Relaxed structures: HfPdCuGa

In HfPdCuGa, one Hf atom in 8 was replaced by Zr or Mo. All runs used one cell of 32 atoms, in which the atoms and the lattice relaxed.

HfPdCuGa (F-43m), relaxed in r2SCAN:
{"group": "F-43m", "cell": {"a": 6.271}, "sites": [["Cu", "4c", 0.25, 0.25, 0.25], ["Ga", "4b", 0, 0, 0.5], ["Hf", "4a", 0, 0, 0], ["Pd", "4d", 0.25, 0.25, 0.75]]}

HfPdCuGa (F-43m), relaxed in PBEsol:
{"group": "F-43m", "cell": {"a": 6.241}, "sites": [["Cu", "4c", 0.25, 0.25, 0.25], ["Ga", "4b", 0, 0, 0.5], ["Hf", "4a", 0, 0, 0], ["Pd", "4d", 0.25, 0.25, 0.75]]}

HfPdCuGa (F-43m), relaxed in r2SCAN+SOC:
{"group": "F-43m", "cell": {"a": 6.269}, "sites": [["Cu", "4c", 0.25, 0.25, 0.25], ["Ga", "4b", 0, 0, 0.5], ["Hf", "4a", 0, 0, 0], ["Pd", "4d", 0.25, 0.25, 0.75]]}

HfPdCuGa (F-43m), relaxed in HSE06:
{"group": "F-43m", "cell": {"a": 6.295}, "sites": [["Cu", "4c", 0.25, 0.25, 0.25], ["Ga", "4b", 0, 0, 0.5], ["Hf", "4a", 0, 0, 0], ["Pd", "4d", 0.25, 0.25, 0.75]]}

HfPdCuGa (F-43m), relaxed in HISS:
{"group": "F-43m", "cell": {"a": 6.278}, "sites": [["Cu", "4c", 0.25, 0.25, 0.25], ["Ga", "4b", 0, 0, 0.5], ["Hf", "4a", 0, 0, 0], ["Pd", "4d", 0.25, 0.25, 0.75]]}

Zr substituting for Hf in HfPdCuGa (F-43m), 1 in 8, relaxed in r2SCAN:
{"group": "F-43m", "cell": {"a": 12.552}, "sites": [["Cu", "16e", 0.1248, 0.1248, 0.3752], ["Cu", "16e", 0.1264, 0.1264, 0.8736], ["Ga", "4c", 0.25, 0.25, 0.25], ["Ga", "4d", 0.25, 0.25, 0.75], ["Ga", "24f", 0, 0, 0.2497], ["Hf", "4b", 0, 0, 0.5], ["Hf", "24g", 0.0001, 0.25, 0.25], ["Pd", "16e", 0.1249, 0.1249, 0.6249], ["Pd", "16e", 0.1261, 0.1261, 0.1261], ["Zr", "4a", 0, 0, 0]]}

Zr substituting for Hf in HfPdCuGa (F-43m), 1 in 8, relaxed in PBEsol:
{"group": "F-43m", "cell": {"a": 12.49}, "sites": [["Cu", "16e", 0.1248, 0.1248, 0.3752], ["Cu", "16e", 0.1262, 0.1262, 0.8738], ["Ga", "4c", 0.25, 0.25, 0.25], ["Ga", "4d", 0.25, 0.25, 0.75], ["Ga", "24f", 0, 0, 0.2496], ["Hf", "4b", 0, 0, 0.5], ["Hf", "24g", 0.0001, 0.25, 0.25], ["Pd", "16e", 0.1249, 0.1249, 0.6249], ["Pd", "16e", 0.1259, 0.1259, 0.1259], ["Zr", "4a", 0, 0, 0]]}

Zr substituting for Hf in HfPdCuGa (F-43m), 1 in 8, relaxed in HSE06:
{"group": "F-43m", "cell": {"a": 12.596}, "sites": [["Cu", "16e", 0.1248, 0.1248, 0.3752], ["Cu", "16e", 0.1259, 0.1259, 0.8741], ["Ga", "4c", 0.25, 0.25, 0.25], ["Ga", "4d", 0.25, 0.25, 0.75], ["Ga", "24f", 0, 0, 0.2497], ["Hf", "4b", 0, 0, 0.5], ["Hf", "24g", 0.0001, 0.25, 0.25], ["Pd", "16e", 0.125, 0.125, 0.625], ["Pd", "16e", 0.1257, 0.1257, 0.1257], ["Zr", "4a", 0, 0, 0]]}

Zr substituting for Hf in HfPdCuGa (F-43m), 1 in 8, relaxed in HISS:
{"group": "F-43m", "cell": {"a": 12.562}, "sites": [["Cu", "16e", 0.1248, 0.1248, 0.3752], ["Cu", "16e", 0.1259, 0.1259, 0.8741], ["Ga", "4c", 0.25, 0.25, 0.25], ["Ga", "4d", 0.25, 0.25, 0.75], ["Ga", "24f", 0, 0, 0.2498], ["Hf", "4b", 0, 0, 0.5], ["Hf", "24g", 0.0001, 0.25, 0.25], ["Pd", "16e", 0.125, 0.125, 0.625], ["Pd", "16e", 0.1257, 0.1257, 0.1257], ["Zr", "4a", 0, 0, 0]]}

Mo substituting for Hf in HfPdCuGa (F-43m), 1 in 8, relaxed in r2SCAN:
{"group": "F-43m", "cell": {"a": 12.499}, "sites": [["Cu", "16e", 0.1228, 0.1228, 0.8772], ["Cu", "16e", 0.1243, 0.1243, 0.3757], ["Ga", "4c", 0.25, 0.25, 0.25], ["Ga", "4d", 0.25, 0.25, 0.75], ["Ga", "24f", 0, 0, 0.2495], ["Hf", "4b", 0, 0, 0.5], ["Hf", "24g", 0.0007, 0.25, 0.25], ["Mo", "4a", 0, 0, 0], ["Pd", "16e", 0.1226, 0.1226, 0.1226], ["Pd", "16e", 0.1253, 0.1253, 0.6253]]}

Mo substituting for Hf in HfPdCuGa (F-43m), 1 in 8, relaxed in PBEsol:
{"group": "F-43m", "cell": {"a": 12.439}, "sites": [["Cu", "16e", 0.1234, 0.1234, 0.8766], ["Cu", "16e", 0.1242, 0.1242, 0.3758], ["Ga", "4c", 0.25, 0.25, 0.25], ["Ga", "4d", 0.25, 0.25, 0.75], ["Ga", "24f", 0, 0, 0.2493], ["Hf", "4b", 0, 0, 0.5], ["Hf", "24g", 0.0009, 0.25, 0.25], ["Mo", "4a", 0, 0, 0], ["Pd", "16e", 0.1224, 0.1224, 0.1224], ["Pd", "16e", 0.1253, 0.1253, 0.6253]]}

Mo substituting for Hf in HfPdCuGa (F-43m), 1 in 8, relaxed in r2SCAN+SOC:
{"group": "F-43m", "cell": {"a": 12.495}, "sites": [["Cu", "16e", 0.123, 0.123, 0.877], ["Cu", "16e", 0.1243, 0.1243, 0.3757], ["Ga", "4c", 0.25, 0.25, 0.25], ["Ga", "4d", 0.25, 0.25, 0.75], ["Ga", "24f", 0, 0, 0.2495], ["Hf", "4b", 0, 0, 0.5], ["Hf", "24g", 0.0007, 0.25, 0.25], ["Mo", "4a", 0, 0, 0], ["Pd", "16e", 0.1227, 0.1227, 0.1227], ["Pd", "16e", 0.1252, 0.1252, 0.6252]]}

Mo substituting for Hf in HfPdCuGa (F-43m), 1 in 8, relaxed in HSE06:
{"group": "F-43m", "cell": {"a": 12.54}, "sites": [["Cu", "16e", 0.1223, 0.1223, 0.8777], ["Cu", "16e", 0.1244, 0.1244, 0.3756], ["Ga", "4c", 0.25, 0.25, 0.25], ["Ga", "4d", 0.25, 0.25, 0.75], ["Ga", "24f", 0, 0, 0.2496], ["Hf", "4b", 0, 0, 0.5], ["Hf", "24g", 0.0002, 0.25, 0.25], ["Mo", "4a", 0, 0, 0], ["Pd", "16e", 0.1225, 0.1225, 0.1225], ["Pd", "16e", 0.1252, 0.1252, 0.6252]]}

Mo substituting for Hf in HfPdCuGa (F-43m), 1 in 8, relaxed in HISS:
{"group": "F-43m", "cell": {"a": 12.504}, "sites": [["Cu", "16e", 0.122, 0.122, 0.878], ["Cu", "16e", 0.1244, 0.1244, 0.3756], ["Ga", "4c", 0.25, 0.25, 0.25], ["Ga", "4d", 0.25, 0.25, 0.75], ["Ga", "24f", 0, 0, 0.25], ["Hf", "4b", 0, 0, 0.5], ["Hf", "24g", 0, 0.25, 0.25], ["Mo", "4a", 0, 0, 0], ["Pd", "16e", 0.1225, 0.1225, 0.1225], ["Pd", "16e", 0.1252, 0.1252, 0.6252]]}
